Tetragonal TiCr3Al2 from first principles

TiCr3Al2 was built from TiFe3Al2 (P4/mmm) by replacing Fe by Cr.

We optimised the atoms and lattice with plane-wave PBEsol in our DFT code, keeping the symmetry. We then ran MS1 (VASP) on the result. For comparison we relaxed it with the machine-learned potential PET-OMat-S.

Computing times, on virtual CPUs of a shared Intel Xeon server
Method | k-points | One run
PBEsol (our DFT code) | 13×13×4 | 2.3 min on 1 CPU
r2SCAN (our DFT code) | 13×13×4 | 2.2 min on 1 CPU
MS1 (VASP) | 13×13×4 | not given
PET-OMat-S | n/a | under 1 s on 1 CPU
PBEsol+DMFT (w2dynamics) | 16×16×6 | not given
One run is the wall time to compute the 6-atom cell from scratch, at fixed geometry with those k-points, plus any analysis of its bands, orbitals and charges, which differs between methods. DMFT's k-points and times are for primitive cells, which can have fewer atoms, and one run covers its bands and all the iterations of its loop.

MS1 is a meta-GGA “made simple”, with one fitted parameter. The density of states is a broadened average over interpolated bands, and can be 20% or more from the value at the Fermi level itself. Bulk TiCr3Al2 was computed with parallel spins. At its relaxed geometry under PBEsol, the lower of two antiparallel starts ends within 15 meV per magnetic atom, so the true order is left open.

The crystal is tetragonal, P4/mmm (No. 123), with a = 3.013 Å, c = 9.047 Å. Its sites are Al 2g (0, 0, 0.331); Ti 1a (0, 0, 0); Cr 1d (1/2, 1/2, 1/2), 2h (1/2, 1/2, 0.166).

At 0 K, PBEsol finds no imaginary vibration at the zone centre. In PBEsol it is unstable against its elements.

Formation energy (eV/atom): PBEsol gives 0.048, PET-OMat-S gives −0.009
Spin moment per atom (μB): PBEsol gives 1.10, MS1 gives 1.23
Volume per atom (Å³): PBEsol gives 13.69, PET-OMat-S gives 14.25
Bulk modulus (GPa): PET-OMat-S gives 96
Density of states at E_F (states/eV per atom): PBEsol gives 1.00, MS1 gives 0.57
Highest phonon at Γ (cm⁻¹): PBEsol gives 328, PET-OMat-S gives 307

It has no band gap in PBEsol, and the states at the Fermi level are mainly Cr d. Dynamical mean-field theory (PBEsol+DMFT in w2dynamics; U = 4.5 eV and J = 0.7 eV on Cr d; U = 3.7 eV and J = 0.57 eV on Ti d) describes the paramagnet at 600 K. Such results depend on U and J. The paramagnet is a bad metal, in which d electrons of Cr scatter too strongly to form quasiparticles, so it has no mass enhancement. It has unscreened d moments of up to 2.8 μB.